Crystal record: BeCd3SeTe3 (Amm2)

This crystal was modelled from MgCd3SeTe3 (Amm2; itself made from CdTe by substitution) by replacing Mg by Be.

VASP relaxed the cell in HSE06, with PBE PAW potentials (Be, Se, Cd, Te_GW), a 450 eV cutoff, Gaussian smearing of 0.1 eV, 25% exact exchange screened at 0.2 1/Å, and energies, forces and stresses corrected to twice the k-points along each axis by r2SCAN's change. A copy was also relaxed with r2SCAN (VASP) and the machine-learned potential PET-MAD-S 1.6.

Computing times, on virtual CPUs of a shared Intel Xeon server
Method | k-points | One run
HSE06 (VASP) | 4×2×2 | 7.3 min on 8 CPUs
r2SCAN (VASP) | 9×5×5 | 3.6 min on 4 CPUs
LAK (VASP) | 9×5×5 | 17 min on 1 CPU
PET-MAD-S 1.6 | n/a | under 1 s on 1 CPU
One run is the wall time to compute the 8-atom cell from scratch, at fixed geometry with those k-points, plus any analysis of its bands, orbitals and charges, which differs between methods. Semilocal runs correct the energies, forces and stresses of HSE06 (VASP) for a coarse k-mesh, and a single run's time leaves them out.

Spin-orbit coupling is left out of the properties listed below, though the crystal holds Te. The HSE06 k-mesh is coarse, which can put its gap about 0.05 eV off.

Band gap (eV): HSE06 gives 1.76, r2SCAN gives 1.36
Formation energy (eV/atom): HSE06 gives −0.571, r2SCAN gives −0.556, PET-MAD-S 1.6 gives −0.583
Volume per atom (Å³): HSE06 gives 30.18, r2SCAN gives 30.26, PET-MAD-S 1.6 gives 30.13
Bulk modulus (GPa): PET-MAD-S 1.6 gives 44
Harmonic-mean electron mass (m_e): HSE06 gives 0.130, r2SCAN gives 0.124
Harmonic-mean hole mass (m_e): HSE06 gives 0.27, r2SCAN gives 0.26

In HSE06 the gap is direct; the valence edge is mainly Te p; the conduction edge is mainly Cd s and Te s. PBEsol in the program VASP disagrees on the formation energy, giving −0.389 eV/atom.

At 0 K, PET-MAD-S 1.6 finds no imaginary vibration in a supercell of 16 atoms.

The crystal is orthorhombic, Amm2 (No. 38), with a = 4.373 Å, b = 8.802 Å, c = 12.546 Å. Its sites are Be 2a (0, 0, 0.9985); Se 2b (1/2, 0, 0.6249); Cd 2a (0, 0, 0.5064), 4e (1/2, 0.254, 0.2456); Te 4d (0, 0.271, 0.3868), 2b (1/2, 0, 0.1055).